Li3AuS3 (P42/mnm)

This crystal was modelled from Li3AuO3 (P42/mnm) by replacing O by S.

Method
Structure relaxed by PBEsol in our DFT code. Also run on that structure: the hybrid HSE06@PBE (GPAW). Relaxed separately: the machine-learned potential MACE-MPA-0 and r2SCAN (our DFT code).

Computing times, on virtual CPUs of a shared Intel Xeon (Granite Rapids) server
Method | k-points | One run
PBEsol (our DFT code) | 2×2×5 | 2.2 min on 1 CPU
r2SCAN (our DFT code) | 2×2×5 | 1.8 min on 1 CPU
HSE06@PBE (GPAW) | 1×1×3 | not given
MACE-MPA-0 | n/a | under 1 s on 1 CPU
One run is the wall time to compute the 28-atom cell from scratch, at fixed geometry with those k-points, plus any analysis of its bands, orbitals and charges, which differs between methods.

The HSE06@PBE k-mesh misses a band edge, which was reached by a step of 0.67 eV along the PBEsol bands. The formation energy's elemental references include the S8 molecule. In PBEsol, the valence edge lies off the points of symmetry and was only roughly located, which at times puts the hole mass 10% or more off.

Properties
Property | Method and value
Band gap (eV) | PBEsol gives 1.33, HSE06@PBE gives 2.32, r2SCAN gives 1.64
Formation energy (eV/atom) | PBEsol gives −0.881, MACE-MPA-0 gives −0.841, r2SCAN gives −0.998
Volume per atom (Å³) | PBEsol gives 19.12, MACE-MPA-0 gives 20.11, r2SCAN gives 19.58
Bulk modulus (GPa) | PBEsol gives 36, MACE-MPA-0 gives 34
Harmonic-mean electron mass (m_e) | PBEsol gives 0.515, r2SCAN gives 0.603
Harmonic-mean hole mass (m_e) | PBEsol gives 1.14
Shear modulus (GPa) | PBEsol gives 12, MACE-MPA-0 gives 12
Debye temperature from elasticity (K) | PBEsol gives 218, MACE-MPA-0 gives 223

In PBEsol the gap is indirect; the valence edge is mainly S p; the conduction edge is mainly S p and Au d.

Stability
At 0 K, PBEsol finds no imaginary vibration at the zone centre.

Structure
Tetragonal, P42/mnm (No. 136), with a = 10.878 Å, c = 4.524 Å
Li 8i (0.1315, 0.6055, 0), 4f (0.1634, 0.1634, 0)
S 4g (0.3983, 0.6017, 0), 8i (0.1693, 0.3866, 0)
Au 4f (0.3853, 0.3853, 0)

Au has 4 S at 2.35 to 2.36 Å.